Relaxed structures: Ca3PbSe4

In Ca3PbSe4, every Ca atom was replaced by Mg, Sr or Cd. Each began in the structure of Ca3PbSe4, and the atoms and the lattice relaxed within its symmetry.

Ca3PbSe4 (Pmmm), relaxed in AM05 (VASP):
{"group": "Pmmm", "cell": {"a": 4.206, "b": 5.965, "c": 8.451}, "sites": [["Ca", "1a", 0, 0, 0], ["Ca", "2t", 0.5, 0.5, 0.2479], ["Pb", "1c", 0, 0, 0.5], ["Se", "1e", 0, 0.5, 0], ["Se", "1g", 0, 0.5, 0.5], ["Se", "2s", 0.5, 0, 0.2405]]}

Ca3PbSe4 (Pmmm), relaxed in MS-PBEl (VASP):
{"group": "Pmmm", "cell": {"a": 4.285, "b": 6.062, "c": 8.597}, "sites": [["Ca", "1a", 0, 0, 0], ["Ca", "2t", 0.5, 0.5, 0.2489], ["Pb", "1c", 0, 0, 0.5], ["Se", "1e", 0, 0.5, 0], ["Se", "1g", 0, 0.5, 0.5], ["Se", "2s", 0.5, 0, 0.2421]]}

Ca3PbSe4 (Pmmm), relaxed in r2SCAN+SOC (our DFT code):
{"group": "Pmmm", "cell": {"a": 4.239, "b": 6.007, "c": 8.517}, "sites": [["Ca", "1a", 0, 0, 0], ["Ca", "2t", 0.5, 0.5, 0.2478], ["Pb", "1c", 0, 0, 0.5], ["Se", "1e", 0, 0.5, 0], ["Se", "1g", 0, 0.5, 0.5], ["Se", "2s", 0.5, 0, 0.2399]]}

Ca3PbSe4 (Pmmm), relaxed in r2SCANh (VASP):
{"group": "Pmmm", "cell": {"a": 4.241, "b": 6.01, "c": 8.518}, "sites": [["Ca", "1a", 0, 0, 0], ["Ca", "2t", 0.5, 0.5, 0.248], ["Pb", "1c", 0, 0, 0.5], ["Se", "1e", 0, 0.5, 0], ["Se", "1g", 0, 0.5, 0.5], ["Se", "2s", 0.5, 0, 0.2405]]}

Ca3PbSe4 (Pmmm), relaxed in HSE06 (our DFT code):
{"group": "Pmmm", "cell": {"a": 4.243, "b": 6.013, "c": 8.52}, "sites": [["Ca", "1a", 0, 0, 0], ["Ca", "2t", 0.5, 0.5, 0.2478], ["Pb", "1c", 0, 0, 0.5], ["Se", "1e", 0, 0.5, 0], ["Se", "1g", 0, 0.5, 0.5], ["Se", "2s", 0.5, 0, 0.2407]]}

Mg3PbSe4 (Pmmm), relaxed in PBEsol (our DFT code):
{"group": "Pmmm", "cell": {"a": 3.953, "b": 5.73, "c": 7.995}, "sites": [["Mg", "1a", 0, 0, 0], ["Mg", "2t", 0.5, 0.5, 0.242], ["Pb", "1c", 0, 0, 0.5], ["Se", "1e", 0, 0.5, 0], ["Se", "1g", 0, 0.5, 0.5], ["Se", "2s", 0.5, 0, 0.2243]]}

Mg3PbSe4 (Pmmm), relaxed in HSE06 (our DFT code):
{"group": "Pmmm", "cell": {"a": 3.967, "b": 5.766, "c": 8.036}, "sites": [["Mg", "1a", 0, 0, 0], ["Mg", "2t", 0.5, 0.5, 0.2407], ["Pb", "1c", 0, 0, 0.5], ["Se", "1e", 0, 0.5, 0], ["Se", "1g", 0, 0.5, 0.5], ["Se", "2s", 0.5, 0, 0.2235]]}

Sr3PbSe4 (Pmmm), relaxed in PBEsol (our DFT code):
{"group": "Pmmm", "cell": {"a": 4.369, "b": 6.17, "c": 8.748}, "sites": [["Pb", "1c", 0, 0, 0.5], ["Se", "1e", 0, 0.5, 0], ["Se", "1g", 0, 0.5, 0.5], ["Se", "2s", 0.5, 0, 0.2501], ["Sr", "1a", 0, 0, 0], ["Sr", "2t", 0.5, 0.5, 0.2515]]}

Sr3PbSe4 (Pmmm), relaxed in r2SCANh (VASP):
{"group": "Pmmm", "cell": {"a": 4.42, "b": 6.24, "c": 8.848}, "sites": [["Pb", "1c", 0, 0, 0.5], ["Se", "1e", 0, 0.5, 0], ["Se", "1g", 0, 0.5, 0.5], ["Se", "2s", 0.5, 0, 0.2506], ["Sr", "1a", 0, 0, 0], ["Sr", "2t", 0.5, 0.5, 0.2516]]}

Sr3PbSe4 (Pmmm), relaxed in HSE06 (our DFT code):
{"group": "Pmmm", "cell": {"a": 4.421, "b": 6.241, "c": 8.85}, "sites": [["Pb", "1c", 0, 0, 0.5], ["Se", "1e", 0, 0.5, 0], ["Se", "1g", 0, 0.5, 0.5], ["Se", "2s", 0.5, 0, 0.2507], ["Sr", "1a", 0, 0, 0], ["Sr", "2t", 0.5, 0.5, 0.2516]]}

Cd3PbSe4 (Pmmm), unstable to distortion according to a learned potential, relaxed in PBEsol (our DFT code):
{"group": "Pmmm", "cell": {"a": 4.05, "b": 5.794, "c": 8.099}, "sites": [["Cd", "1a", 0, 0, 0], ["Cd", "2t", 0.5, 0.5, 0.2451], ["Pb", "1c", 0, 0, 0.5], ["Se", "1e", 0, 0.5, 0], ["Se", "1g", 0, 0.5, 0.5], ["Se", "2s", 0.5, 0, 0.2315]]}

Cd3PbSe4 (Pmmm), unstable to distortion according to a learned potential, relaxed in AM05 (VASP):
{"group": "Pmmm", "cell": {"a": 4.062, "b": 5.812, "c": 8.12}, "sites": [["Cd", "1a", 0, 0, 0], ["Cd", "2t", 0.5, 0.5, 0.2452], ["Pb", "1c", 0, 0, 0.5], ["Se", "1e", 0, 0.5, 0], ["Se", "1g", 0, 0.5, 0.5], ["Se", "2s", 0.5, 0, 0.232]]}

Cd3PbSe4 (Pmmm), unstable to distortion according to a learned potential, relaxed in MS-PBEl (VASP):
{"group": "Pmmm", "cell": {"a": 4.108, "b": 5.894, "c": 8.215}, "sites": [["Cd", "1a", 0, 0, 0], ["Cd", "2t", 0.5, 0.5, 0.2446], ["Pb", "1c", 0, 0, 0.5], ["Se", "1e", 0, 0.5, 0], ["Se", "1g", 0, 0.5, 0.5], ["Se", "2s", 0.5, 0, 0.2321]]}

Cd3PbSe4 (Pmmm), unstable to distortion according to a learned potential, relaxed in r2SCAN+SOC (our DFT code):
{"group": "Pmmm", "cell": {"a": 4.085, "b": 5.86, "c": 8.197}, "sites": [["Cd", "1a", 0, 0, 0], ["Cd", "2t", 0.5, 0.5, 0.2444], ["Pb", "1c", 0, 0, 0.5], ["Se", "1e", 0, 0.5, 0], ["Se", "1g", 0, 0.5, 0.5], ["Se", "2s", 0.5, 0, 0.2313]]}

Cd3PbSe4 (Pmmm), unstable to distortion according to a learned potential, relaxed in HSE06 (our DFT code):
{"group": "Pmmm", "cell": {"a": 4.088, "b": 5.874, "c": 8.192}, "sites": [["Cd", "1a", 0, 0, 0], ["Cd", "2t", 0.5, 0.5, 0.2445], ["Pb", "1c", 0, 0, 0.5], ["Se", "1e", 0, 0.5, 0], ["Se", "1g", 0, 0.5, 0.5], ["Se", "2s", 0.5, 0, 0.2311]]}

Cd3PbSe4 (Pmmm), held on the lattice of Ca3PbSe4, relaxed in r2SCAN (our DFT code):
{"group": "Pmmm", "cell": {"a": 4.238, "b": 6.02, "c": 8.513}, "sites": [["Cd", "1a", 0, 0, 0], ["Cd", "2t", 0.5, 0.5, 0.2423], ["Pb", "1c", 0, 0, 0.5], ["Se", "1e", 0, 0.5, 0], ["Se", "1g", 0, 0.5, 0.5], ["Se", "2s", 0.5, 0, 0.2302]]}

Cd3PbSe4 (Pmmm), held on the lattice of Ca3PbSe4, relaxed in PBEsol (our DFT code):
{"group": "Pmmm", "cell": {"a": 4.19, "b": 5.956, "c": 8.419}, "sites": [["Cd", "1a", 0, 0, 0], ["Cd", "2t", 0.5, 0.5, 0.2429], ["Pb", "1c", 0, 0, 0.5], ["Se", "1e", 0, 0.5, 0], ["Se", "1g", 0, 0.5, 0.5], ["Se", "2s", 0.5, 0, 0.2305]]}

Cd3PbSe4 (Pmmm), held on the lattice of Ca3PbSe4, relaxed in HSE06 (our DFT code):
{"group": "Pmmm", "cell": {"a": 4.242, "b": 6.023, "c": 8.517}, "sites": [["Cd", "1a", 0, 0, 0], ["Cd", "2t", 0.5, 0.5, 0.2422], ["Pb", "1c", 0, 0, 0.5], ["Se", "1e", 0, 0.5, 0], ["Se", "1g", 0, 0.5, 0.5], ["Se", "2s", 0.5, 0, 0.2301]]}
